Relaxed structures: FeCo2Ni9

Hydrostatic pressure was applied to FeCo2Ni9. The atoms and the lattice relaxed at each pressure.

FeCo2Ni9 (P4/mmm), spin-polarized, relaxed in optPBE-vdW (VASP):
{"group": "P4/mmm", "cell": {"a": 3.532, "c": 10.612}, "sites": [["Co", "2g", 0, 0, 0.3347], ["Fe", "1a", 0, 0, 0], ["Ni", "1c", 0.5, 0.5, 0], ["Ni", "2e", 0, 0.5, 0.5], ["Ni", "2h", 0.5, 0.5, 0.3338], ["Ni", "4i", 0, 0.5, 0.1677]]}

FeCo2Ni9 (P4/mmm), spin-polarized, relaxed in LDA (our DFT code):
{"group": "P4/mmm", "cell": {"a": 3.431, "c": 10.298}, "sites": [["Co", "2g", 0, 0, 0.3347], ["Fe", "1a", 0, 0, 0], ["Ni", "1c", 0.5, 0.5, 0], ["Ni", "2e", 0, 0.5, 0.5], ["Ni", "2h", 0.5, 0.5, 0.3337], ["Ni", "4i", 0, 0.5, 0.1675]]}

FeCo2Ni9 (P4/mmm), spin-polarized, relaxed in r2SCAN (our DFT code):
{"group": "P4/mmm", "cell": {"a": 3.479, "c": 10.612}, "sites": [["Co", "2g", 0, 0, 0.3337], ["Fe", "1a", 0, 0, 0], ["Ni", "1c", 0.5, 0.5, 0], ["Ni", "2e", 0, 0.5, 0.5], ["Ni", "2h", 0.5, 0.5, 0.3336], ["Ni", "4i", 0, 0.5, 0.1669]]}

FeCo2Ni9 (P4/mmm), at 2 GPa, spin-polarized, relaxed in PBEsol (VASP):
{"group": "P4/mmm", "cell": {"a": 3.459, "c": 10.384}, "sites": [["Co", "2g", 0, 0, 0.3347], ["Fe", "1a", 0, 0, 0], ["Ni", "1c", 0.5, 0.5, 0], ["Ni", "2e", 0, 0.5, 0.5], ["Ni", "2h", 0.5, 0.5, 0.3338], ["Ni", "4i", 0, 0.5, 0.1677]]}

FeCo2Ni9 (P4/mmm), at 2 GPa, spin-polarized, relaxed in optPBE-vdW (VASP):
{"group": "P4/mmm", "cell": {"a": 3.521, "c": 10.575}, "sites": [["Co", "2g", 0, 0, 0.3347], ["Fe", "1a", 0, 0, 0], ["Ni", "1c", 0.5, 0.5, 0], ["Ni", "2e", 0, 0.5, 0.5], ["Ni", "2h", 0.5, 0.5, 0.3337], ["Ni", "4i", 0, 0.5, 0.1677]]}

FeCo2Ni9 (P4/mmm), at 2 GPa, spin-polarized, relaxed in LDA (our DFT code):
{"group": "P4/mmm", "cell": {"a": 3.422, "c": 10.272}, "sites": [["Co", "2g", 0, 0, 0.3347], ["Fe", "1a", 0, 0, 0], ["Ni", "1c", 0.5, 0.5, 0], ["Ni", "2e", 0, 0.5, 0.5], ["Ni", "2h", 0.5, 0.5, 0.3336], ["Ni", "4i", 0, 0.5, 0.1675]]}

FeCo2Ni9 (P4/mmm), at 2 GPa, spin-polarized, relaxed in r2SCAN (our DFT code):
{"group": "P4/mmm", "cell": {"a": 3.469, "c": 10.579}, "sites": [["Co", "2g", 0, 0, 0.3337], ["Fe", "1a", 0, 0, 0], ["Ni", "1c", 0.5, 0.5, 0], ["Ni", "2e", 0, 0.5, 0.5], ["Ni", "2h", 0.5, 0.5, 0.3336], ["Ni", "4i", 0, 0.5, 0.1669]]}

FeCo2Ni9 (P4/mmm), at 4 GPa, spin-polarized, relaxed in PBEsol (VASP):
{"group": "P4/mmm", "cell": {"a": 3.449, "c": 10.355}, "sites": [["Co", "2g", 0, 0, 0.3347], ["Fe", "1a", 0, 0, 0], ["Ni", "1c", 0.5, 0.5, 0], ["Ni", "2e", 0, 0.5, 0.5], ["Ni", "2h", 0.5, 0.5, 0.3338], ["Ni", "4i", 0, 0.5, 0.1677]]}

FeCo2Ni9 (P4/mmm), at 4 GPa, spin-polarized, relaxed in optPBE-vdW (VASP):
{"group": "P4/mmm", "cell": {"a": 3.509, "c": 10.541}, "sites": [["Co", "2g", 0, 0, 0.3347], ["Fe", "1a", 0, 0, 0], ["Ni", "1c", 0.5, 0.5, 0], ["Ni", "2e", 0, 0.5, 0.5], ["Ni", "2h", 0.5, 0.5, 0.3337], ["Ni", "4i", 0, 0.5, 0.1677]]}

FeCo2Ni9 (P4/mmm), at 4 GPa, spin-polarized, relaxed in LDA (our DFT code):
{"group": "P4/mmm", "cell": {"a": 3.414, "c": 10.247}, "sites": [["Co", "2g", 0, 0, 0.3347], ["Fe", "1a", 0, 0, 0], ["Ni", "1c", 0.5, 0.5, 0], ["Ni", "2e", 0, 0.5, 0.5], ["Ni", "2h", 0.5, 0.5, 0.3336], ["Ni", "4i", 0, 0.5, 0.1675]]}

FeCo2Ni9 (P4/mmm), at 8 GPa, spin-polarized, relaxed in PBEsol (VASP):
{"group": "P4/mmm", "cell": {"a": 3.431, "c": 10.301}, "sites": [["Co", "2g", 0, 0, 0.3347], ["Fe", "1a", 0, 0, 0], ["Ni", "1c", 0.5, 0.5, 0], ["Ni", "2e", 0, 0.5, 0.5], ["Ni", "2h", 0.5, 0.5, 0.3338], ["Ni", "4i", 0, 0.5, 0.1677]]}

FeCo2Ni9 (P4/mmm), at 8 GPa, spin-polarized, relaxed in optPBE-vdW (VASP):
{"group": "P4/mmm", "cell": {"a": 3.489, "c": 10.475}, "sites": [["Co", "2g", 0, 0, 0.3347], ["Fe", "1a", 0, 0, 0], ["Ni", "1c", 0.5, 0.5, 0], ["Ni", "2e", 0, 0.5, 0.5], ["Ni", "2h", 0.5, 0.5, 0.3337], ["Ni", "4i", 0, 0.5, 0.1676]]}

FeCo2Ni9 (P4/mmm), at 8 GPa, spin-polarized, relaxed in LDA (our DFT code):
{"group": "P4/mmm", "cell": {"a": 3.398, "c": 10.199}, "sites": [["Co", "2g", 0, 0, 0.3347], ["Fe", "1a", 0, 0, 0], ["Ni", "1c", 0.5, 0.5, 0], ["Ni", "2e", 0, 0.5, 0.5], ["Ni", "2h", 0.5, 0.5, 0.3336], ["Ni", "4i", 0, 0.5, 0.1675]]}

FeCo2Ni9 (P4/mmm), at 8 GPa, spin-polarized, relaxed in r2SCAN (our DFT code):
{"group": "P4/mmm", "cell": {"a": 3.44, "c": 10.488}, "sites": [["Co", "2g", 0, 0, 0.3337], ["Fe", "1a", 0, 0, 0], ["Ni", "1c", 0.5, 0.5, 0], ["Ni", "2e", 0, 0.5, 0.5], ["Ni", "2h", 0.5, 0.5, 0.3337], ["Ni", "4i", 0, 0.5, 0.1671]]}
